Relaxed structures: ZrCoPt2

Films of ZrCoPt2 with (100) faces were cut to different thicknesses. Each has the bulk's composition, and bare surfaces. Indices refer to the conventional cell of the ordered crystal (I4/mmm). On the tetragonal axes of the simpler crystal in which Co and Zr aren't told apart, (100) is of the type {110}. The in-plane lattice was held at the bulk's, and all atoms relaxed.

ZrCoPt2 (I4/mmm), spin-polarized, relaxed in r2SCAN+rVV10:
{"group": "I4/mmm", "cell": {"a": 3.933, "c": 7.957}, "sites": [["Co", "2b", 0, 0, 0.5], ["Pt", "4d", 0, 0.5, 0.25], ["Zr", "2a", 0, 0, 0]]}

The (100) surface of ZrCoPt2 (I4/mmm), 3.9 Å film, spin-polarized, relaxed in r2SCAN:
8
Lattice="7.9774 0 0 0 3.9491 0 0 0 14.9437" pbc="T T F"
Zr 3.989 1.975 6.441
Pt 1.965 0 6.531
Pt 6.012 0 6.531
Co 0 1.975 6.622
Co 3.989 0 8.322
Pt 2.023 1.975 8.413
Pt 5.954 1.975 8.413
Zr 0 0 8.503

The (100) surface of ZrCoPt2 (I4/mmm), 3.9 Å film, spin-polarized, relaxed in PBEsol:
8
Lattice="7.981 0 0 0 3.8874 0 0 0 14.9437" pbc="T T F"
Zr 3.99 1.944 6.407
Pt 1.864 0 6.571
Pt 6.117 0 6.571
Co 0 1.944 6.911
Co 3.99 0 8.033
Pt 2.126 1.944 8.373
Pt 5.855 1.944 8.373
Zr 0 0 8.537

The (100) surface of ZrCoPt2 (I4/mmm), 3.9 Å film, spin-polarized, relaxed in r2SCAN+rVV10:
8
Lattice="7.9562 0 0 0 3.9331 0 0 0 14.9437" pbc="T T F"
Zr 3.978 1.967 6.427
Pt 1.943 0 6.534
Pt 6.013 0 6.534
Co 0 1.967 6.639
Co 3.978 0 8.304
Pt 2.035 1.967 8.409
Pt 5.922 1.967 8.409
Zr 0 0 8.517

The (100) surface of ZrCoPt2 (I4/mmm), 5.8 Å film, spin-polarized, relaxed in r2SCAN:
12
Lattice="7.9774 0 0 0 3.9491 0 0 0 16.8874" pbc="T T F"
Co 0 1.975 6.371
Pt 2.003 0 6.542
Pt 5.975 0 6.542
Zr 3.989 1.975 6.463
Zr 0 0 8.444
Co 3.989 0 8.444
Pt 2.053 1.975 8.444
Pt 5.925 1.975 8.444
Pt 2.003 0 10.345
Pt 5.975 0 10.345
Zr 3.989 1.975 10.425
Co 0 1.975 10.516

The (100) surface of ZrCoPt2 (I4/mmm), 5.8 Å film, spin-polarized, relaxed in PBEsol:
12
Lattice="7.981 0 0 0 3.8874 0 0 0 16.8874" pbc="T T F"
Co 0 1.944 6.505
Zr 3.99 1.944 6.523
Pt 1.963 0 6.563
Pt 6.018 0 6.563
Zr 0 0 8.444
Co 3.99 0 8.444
Pt 2.065 1.944 8.444
Pt 5.916 1.944 8.444
Pt 1.963 0 10.324
Pt 6.018 0 10.324
Co 0 1.944 10.383
Zr 3.99 1.944 10.365

The (100) surface of ZrCoPt2 (I4/mmm), 5.8 Å film, spin-polarized, relaxed in r2SCAN+rVV10:
12
Lattice="7.9562 0 0 0 3.9331 0 0 0 16.8874" pbc="T T F"
Co 0 1.967 6.368
Pt 1.989 0 6.546
Pt 5.967 0 6.546
Zr 3.978 1.967 6.459
Zr 0 0 8.444
Co 3.978 0 8.444
Pt 2.053 1.967 8.444
Pt 5.903 1.967 8.444
Pt 1.989 0 10.341
Pt 5.967 0 10.341
Zr 3.978 1.967 10.429
Co 0 1.967 10.519

The (100) surface of ZrCoPt2 (I4/mmm), 7.8 Å film, spin-polarized, relaxed in r2SCAN:
16
Lattice="7.9774 0 0 0 3.9491 0 0 0 18.8311" pbc="T T F"
Co 0 1.975 6.343
Pt 1.953 0 6.537
Pt 6.025 0 6.537
Zr 3.989 1.975 6.458
Co 3.989 0 8.294
Pt 2.015 1.975 8.44
Pt 5.963 1.975 8.44
Zr 0 0 8.457
Pt 1.974 0 10.391
Pt 6.004 0 10.391
Zr 3.989 1.975 10.375
Co 0 1.975 10.537
Pt 2.036 1.975 12.294
Pt 5.942 1.975 12.294
Zr 0 0 12.373
Co 3.989 0 12.489

The (100) surface of ZrCoPt2 (I4/mmm), 7.8 Å film, spin-polarized, relaxed in PBEsol:
16
Lattice="7.981 0 0 0 3.8874 0 0 0 18.8311" pbc="T T F"
Co 0 1.944 6.51
Zr 3.99 1.944 6.509
Pt 1.888 0 6.568
Pt 6.093 0 6.568
Co 3.99 0 8.192
Pt 2.034 1.944 8.439
Pt 5.947 1.944 8.439
Zr 0 0 8.502
Zr 3.99 1.944 10.329
Pt 1.956 0 10.392
Pt 6.025 0 10.392
Co 0 1.944 10.639
Zr 0 0 12.322
Co 3.99 0 12.321
Pt 2.102 1.944 12.263
Pt 5.879 1.944 12.263

The (100) surface of ZrCoPt2 (I4/mmm), 7.8 Å film, spin-polarized, relaxed in r2SCAN+rVV10:
16
Lattice="7.9562 0 0 0 3.9331 0 0 0 18.8311" pbc="T T F"
Co 0 1.967 6.346
Pt 1.944 0 6.543
Pt 6.012 0 6.543
Zr 3.978 1.967 6.456
Co 3.978 0 8.299
Pt 2.011 1.967 8.443
Pt 5.945 1.967 8.443
Zr 0 0 8.461
Pt 1.967 0 10.388
Pt 5.989 0 10.388
Zr 3.978 1.967 10.371
Co 0 1.967 10.532
Pt 2.034 1.967 12.288
Pt 5.922 1.967 12.288
Zr 0 0 12.375
Co 3.978 0 12.485
